Relaxed structures: Li2TaNbO6

In Li2TaNbO6, every Ta atom was replaced by V or Bi. Each began in the structure of Li2TaNbO6, and the atoms and the lattice relaxed within its symmetry.

Li2BiNbO6 (R3), held on the lattice of Li2TaNbO6, relaxed in PBEsol (ABINIT):
{"group": "R3", "cell": {"a": 5.13, "c": 13.775}, "sites": [["Bi", "3a", 0, 0, 0.9969], ["Li", "3a", 0, 0, 0.2857], ["Li", "3a", 0, 0, 0.7809], ["Nb", "3a", 0, 0, 0.4965], ["O", "9b", 0.003, 0.3001, 0.3991], ["O", "9b", 0.0247, 0.6848, 0.5622]]}
